Orthorhombic YRuIr from first principles

This crystal was modelled from YRuNi (Imma) by replacing Ni by Ir.

How was it computed?
The geometry is from r2SCAN (500 eV cutoff) under symmetry constraints. Values from the hybrid HSE06 follow a separate relaxation.

Computing times, on virtual CPUs of a shared Intel Xeon server
Method | k-points | One run
r2SCAN | 9×9×9 | 1.7 min on 1 CPU
r2SCAN+rVV10 | 9×9×9 | 1.8 min on 1 CPU
HSEsol | 7×7×7 | 2.1 min on 4 CPUs
HSE06 | 7×7×7 | 2.2 min on 4 CPUs
One run is the wall time to compute the 6-atom cell from scratch, at fixed geometry with those k-points, plus any analysis of its bands, orbitals and charges, which differs between methods.

The plasma energy is the unscreened one, from the bands' slopes on the Fermi surface, which was sampled on a fine grid of its own, and not on the k-mesh. It is not the plasmon's energy, which is shifted by transitions between bands. Among metals that have been measured, Drude fits to optical data mostly come within 10% of such values for simple and noble metals. They are up to about 40% lower for transition metals and their compounds, and lower still for strongly correlated ones. The mean over directions is a root mean square. Spin-orbit coupling can matter with Ir: in tests on metals with 5d elements, it lowered the plasma energy by 5% typically and 17% at most. The product ρλ of resistivity and mean free path follows from the Fermi surface alone, which was sampled on a fine grid of its own, and not on the k-mesh. It assumes one mean free path λ for all electrons, and gives neither ρ nor λ by itself. The smaller it is, the less resistivity a thin film's or wire's surfaces add. As a guide to real films it is rough: among metals that have been measured, fits to resistivity against thickness match it for some, and are larger for most, at times tenfold. The mean over directions is a harmonic one. Spin-orbit coupling can matter with Ir: in tests on W and Pt, it raised ρλ by 10 to 25%. HSE06 tends to make a metal's bands too wide and its moments too large, so a GGA is often nearer to measurement.

What does the calculation predict?
Formation energy (eV/atom): r2SCAN gives −0.616, HSE06 gives −0.620
Volume per atom (Å³): r2SCAN gives 17.74, HSE06 gives 17.53
Drude plasma energy (mean over directions), in eV: r2SCAN gives 3.32
Resistivity times mean free path, ρλ (mean over directions), in 10⁻¹⁶ Ω m²: r2SCAN gives 13.6

It has no band gap in r2SCAN, and the states at the Fermi level are mainly Ru d and Ir d. It has none in HSEsol or HSE06 either.

What is known of its stability?
At 0 K, HSE06 finds no imaginary vibration at the zone centre.

Where are the atoms?
The crystal is orthorhombic (Imma). Its primitive cell in POSCAR format:
YRuIr
1.0
-2.5796 2.7007 3.8189
2.5796 -2.7007 3.8189
2.5796 2.7007 -3.8189
Ir Y Ru
2 2 2
Direct
0.5 0 0.5
0 0 0
0.3725 0.6225 0.75
0.6275 0.3775 0.25
0 0.5 0
0 0 0.5